Relaxed structures: YIr

In YIr, every Ir atom was replaced by Mg, Cu or Rh. Each began in the structure of YIr, and the atoms and the lattice relaxed within its symmetry.

YIr (Pm-3m), relaxed in PBEsol (VASP):
{"group": "Pm-3m", "cell": {"a": 3.384}, "sites": [["Ir", "1a", 0, 0, 0], ["Y", "1b", 0.5, 0.5, 0.5]]}

YIr (Pm-3m), relaxed in LDA (GPAW):
{"group": "Pm-3m", "cell": {"a": 3.355}, "sites": [["Ir", "1a", 0, 0, 0], ["Y", "1b", 0.5, 0.5, 0.5]]}

YIr (Pm-3m), relaxed in TPSS (VASP):
{"group": "Pm-3m", "cell": {"a": 3.412}, "sites": [["Ir", "1a", 0, 0, 0], ["Y", "1b", 0.5, 0.5, 0.5]]}

YCu (Pm-3m), relaxed in TPSS (VASP):
{"group": "Pm-3m", "cell": {"a": 3.448}, "sites": [["Cu", "1a", 0, 0, 0], ["Y", "1b", 0.5, 0.5, 0.5]]}

YRh (Pm-3m), relaxed in TPSS (VASP):
{"group": "Pm-3m", "cell": {"a": 3.41}, "sites": [["Rh", "1a", 0, 0, 0], ["Y", "1b", 0.5, 0.5, 0.5]]}

YMg (Pm-3m), held on the lattice of YIr, relaxed in PBEsol (VASP):
{"group": "Pm-3m", "cell": {"a": 3.384}, "sites": [["Mg", "1a", 0, 0, 0], ["Y", "1b", 0.5, 0.5, 0.5]]}

YMg (Pm-3m), held on the lattice of YIr, relaxed in LDA (GPAW):
{"group": "Pm-3m", "cell": {"a": 3.355}, "sites": [["Mg", "1a", 0, 0, 0], ["Y", "1b", 0.5, 0.5, 0.5]]}

YMg (Pm-3m), held on the lattice of YIr, relaxed in TPSS (VASP):
{"group": "Pm-3m", "cell": {"a": 3.412}, "sites": [["Mg", "1a", 0, 0, 0], ["Y", "1b", 0.5, 0.5, 0.5]]}
